Relaxed structures: Ca2MgSi2O7

In Ca2MgSi2O7, every Ca atom was replaced by Zn or Pb. Each began in the structure of Ca2MgSi2O7, and the atoms and the lattice relaxed within its symmetry.

Ca2MgSi2O7 (P-421m), relaxed in PBEsol (VASP):
{"group": "P-42_1m", "cell": {"a": 7.824, "c": 4.982}, "sites": [["Ca", "4e", 0.1685, 0.6685, 0.5039], ["Mg", "2a", 0, 0, 0], ["O", "2c", 0, 0.5, 0.1887], ["O", "4e", 0.142, 0.358, 0.7457], ["O", "8f", 0.0821, 0.1836, 0.2217], ["Si", "4e", 0.1413, 0.3587, 0.0692]]}

Ca2MgSi2O7 (P-421m), relaxed in TM (VASP):
{"group": "P-42_1m", "cell": {"a": 7.821, "c": 4.979}, "sites": [["Ca", "4e", 0.1666, 0.6666, 0.5051], ["Mg", "2a", 0, 0, 0], ["O", "2c", 0, 0.5, 0.1869], ["O", "4e", 0.141, 0.359, 0.7443], ["O", "8f", 0.0812, 0.1839, 0.2212], ["Si", "4e", 0.1413, 0.3587, 0.0682]]}

Ca2MgSi2O7 (P-421m), relaxed in LDA (SIESTA):
{"group": "P-42_1m", "cell": {"a": 7.726, "c": 4.884}, "sites": [["Ca", "4e", 0.1654, 0.6654, 0.5062], ["Mg", "2a", 0, 0, 0], ["O", "2c", 0, 0.5, 0.1905], ["O", "4e", 0.1406, 0.3594, 0.7403], ["O", "8f", 0.0813, 0.1837, 0.2275], ["Si", "4e", 0.1418, 0.3582, 0.0682]]}

Pb2MgSi2O7 (P-421m), relaxed in r2SCAN (VASP):
{"group": "P-42_1m", "cell": {"a": 8.049, "c": 5.279}, "sites": [["Mg", "2a", 0, 0, 0], ["O", "2c", 0, 0.5, 0.1091], ["O", "4e", 0.1618, 0.3382, 0.7485], ["O", "8f", 0.0809, 0.1894, 0.1967], ["Pb", "4e", 0.1733, 0.6733, 0.5059], ["Si", "4e", 0.1422, 0.3578, 0.0504]]}

Pb2MgSi2O7 (P-421m), relaxed in TM (VASP):
{"group": "P-42_1m", "cell": {"a": 8.032, "c": 5.251}, "sites": [["Mg", "2a", 0, 0, 0], ["O", "2c", 0, 0.5, 0.1102], ["O", "4e", 0.1624, 0.3376, 0.7458], ["O", "8f", 0.0806, 0.1882, 0.2012], ["Pb", "4e", 0.1682, 0.6682, 0.5087], ["Si", "4e", 0.1434, 0.3566, 0.0511]]}

Pb2MgSi2O7 (P-421m), relaxed in LDA (SIESTA):
{"group": "P-42_1m", "cell": {"a": 7.966, "c": 5.166}, "sites": [["Mg", "2a", 0, 0, 0], ["O", "2c", 0, 0.5, 0.1238], ["O", "4e", 0.1565, 0.3435, 0.7422], ["O", "8f", 0.0797, 0.1884, 0.2053], ["Pb", "4e", 0.1658, 0.6658, 0.5069], ["Si", "4e", 0.143, 0.357, 0.0525]]}

Pb2MgSi2O7 (P-421m), held on the lattice of Ca2MgSi2O7, relaxed in PBEsol (VASP):
{"group": "P-42_1m", "cell": {"a": 7.824, "c": 4.982}, "sites": [["Mg", "2a", 0, 0, 0], ["O", "2c", 0, 0.5, 0.088], ["O", "4e", 0.1744, 0.3256, 0.738], ["O", "8f", 0.0783, 0.1861, 0.2163], ["Pb", "4e", 0.1572, 0.6572, 0.5164], ["Si", "4e", 0.1474, 0.3526, 0.053]]}

Pb2MgSi2O7 (P-421m), held on the lattice of Ca2MgSi2O7, relaxed in TM (VASP):
{"group": "P-42_1m", "cell": {"a": 7.822, "c": 4.977}, "sites": [["Mg", "2a", 0, 0, 0], ["O", "2c", 0, 0.5, 0.0801], ["O", "4e", 0.1778, 0.3222, 0.7395], ["O", "8f", 0.0772, 0.1864, 0.2179], ["Pb", "4e", 0.1542, 0.6542, 0.5202], ["Si", "4e", 0.1481, 0.3519, 0.0532]]}
